Lu2Mn2BiO7 (Cmc21)

The starting structure is that of Mn2Bi3O7 (Cmc21), with the Bi on one of its sites replaced by Lu. With the Lu_3 pseudopotential, Lu's bonds to O and F come out up to about 1% shorter than in all-electron runs with the same functional, and volumes up to 4% smaller.

VASP relaxed the atoms and the lattice in PBE+U, with PBE PAW potentials (O, Mn_pv, Lu_3, Bi), a 520 eV cutoff, Gaussian smearing of 0.05 eV, U = 3.9 eV on Mn d and 4×4×4 k-points along the computed cell's own vectors. r2SCAN was run once at that geometry, with no U, from the same starting spins. The spins are collinear and spin–orbit coupling is left out, so no moment has an orbital part. An atom's moment is the part within a sphere round it, so the atoms' moments needn't add up to the cell's. In a test, such moments on V to Ni lay typically 0.2 to 0.4 μB from measured ordered moments. In a test, a search of spin orders like the one below ended with antiparallel spins for three in four known antiferromagnets, and with parallel ones for seven in eight ferromagnets.

Computing times, on virtual CPUs of a shared Intel Xeon server
Method | k-points | Work | Runs | Total CPU time
PBE+U (VASP) | 4×4×4 | 1 cell of 24 atoms, relaxed | 7 | 8.5 h
r2SCAN (VASP) | 4×4×4 | 1 cell of 24 atoms, fixed geometry | 1 | 2.6 h
A total includes any relaxation, mostly from another method's geometry, and further runs for band edges, spin states, other properties or references, whose cells and meshes can differ.

In a metal, r2SCAN tends to overstate moments. The PBE+U formation energy is against the pure elements, each relaxed by the same method but with no U on Mn. It includes the fitted corrections of Wang et al. (2021) that the Materials Project uses: −0.687 eV for each O and −1.668 eV for each Mn. In a test on known compounds, such values lay typically 0.05 eV per atom from measured enthalpies, and over 0.18 in one case of ten. It doesn't show whether the crystal is stable against other compounds.

The crystal is orthorhombic (Cmc21). Its 24-atom cell in POSCAR format:
Lu2Mn2BiO7
1.0
10.0854 -2.8326 0
10.0854 2.8326 0
0 0 5.5811
O Mn Lu Bi
14 4 4 2
Direct
0.7898 0.2102 0.471
0.2102 0.7898 0.971
0.0903 0.3499 0.5941
0.6501 0.9097 0.5941
0.9097 0.6501 0.0941
0.3499 0.0903 0.0941
0.6433 0.6256 0.7476
0.3744 0.3567 0.7476
0.3567 0.3744 0.2476
0.6256 0.6433 0.2476
0.1497 0.0542 0.6883
0.9458 0.8503 0.6883
0.8503 0.9458 0.1883
0.0542 0.1497 0.1883
0.3744 0.8519 0.9885
0.1481 0.6256 0.9885
0.6256 0.1481 0.4885
0.8519 0.3744 0.4885
0.9626 0.4162 0.9735
0.5838 0.0374 0.9735
0.0374 0.5838 0.4735
0.4162 0.9626 0.4735
0.1773 0.8227 0.575
0.8227 0.1773 0.075

Spin moments in μB, in the same order of atoms:
PBE+U: 0.00 0.00 0.03 −0.03 −0.03 0.03 −0.03 0.03 0.03 −0.03 −0.03 0.03 0.03 −0.03 4.28 −4.28 −4.28 4.28 0.00 0.00 0.00 0.00 0.00 0.00
r2SCAN: 0.00 0.00 0.04 −0.04 −0.04 0.04 0.03 −0.03 −0.03 0.03 0.00 0.00 0.00 0.00 4.13 −4.13 −4.13 4.13 0.00 0.00 0.00 0.00 0.00 0.00

Property | Method and value
Net spin moment of the 24-atom cell | PBE+U gives 0.00 μB, r2SCAN gives 0.00 μB
Formation energy | PBE+U gives −2.729 eV/atom
Volume | PBE+U gives 13.29 Å³ per atom

In PBE+U the state given has antiparallel spins that cancel, and no gap or one of under 0.1 eV. Its spins started with sizes of 5 μB on Mn. The crystal was first relaxed from a start with parallel spins, and two other patterns of signs were then tried at that geometry. The lower lay 2 meV per atom of Mn below the first state, so it was relaxed in its turn and is the one given. The first had parallel spins, with a net moment of 18.00 μB for this cell. So small a difference leaves the true order open. The relaxation kept the symmetry of the atoms and their starting spins. Any distortions of under 0.02 Å were then averaged out.